Relaxed structures: K2TaNbO6

In K2TaNbO6, every Ta atom was replaced by Sb or Bi. Each began in the structure of K2TaNbO6, and the atoms and the lattice relaxed within its symmetry.

K2TaNbO6 (Pm), relaxed in PBEsol:
{"group": "Pm", "cell": {"a": 4.004, "b": 3.976, "c": 8.0, "beta": 90.07}, "sites": [["K", "1b", 0.5155, 0.5, 0.2414], ["K", "1b", 0.5164, 0.5, 0.7424], ["Nb", "1a", 0.0015, 0, 0.9961], ["O", "1a", 0.0271, 0, 0.236], ["O", "1a", 0.0272, 0, 0.7359], ["O", "1a", 0.5262, 0, 0.4863], ["O", "1a", 0.5308, 0, 0.9867], ["O", "1b", 0.0259, 0.5, 0.4854], ["O", "1b", 0.0313, 0.5, 0.9861], ["Ta", "1a", 0.0141, 0, 0.4957]]}

K2BiNbO6 (Pm), held on the lattice of K2TaNbO6, relaxed in PBEsol:
{"group": "Pm", "cell": {"a": 4.004, "b": 3.975, "c": 8.001, "beta": 90.07}, "sites": [["Bi", "1a", 0.0233, 0, 0.4892], ["K", "1b", 0.5177, 0.5, 0.745], ["K", "1b", 0.5178, 0.5, 0.2334], ["Nb", "1a", 0.002, 0, 0.9892], ["O", "1a", 0.0275, 0, 0.7479], ["O", "1a", 0.0278, 0, 0.2305], ["O", "1a", 0.5234, 0, 0.4894], ["O", "1a", 0.5283, 0, 0.9892], ["O", "1b", 0.019, 0.5, 0.489], ["O", "1b", 0.0292, 0.5, 0.9892]]}
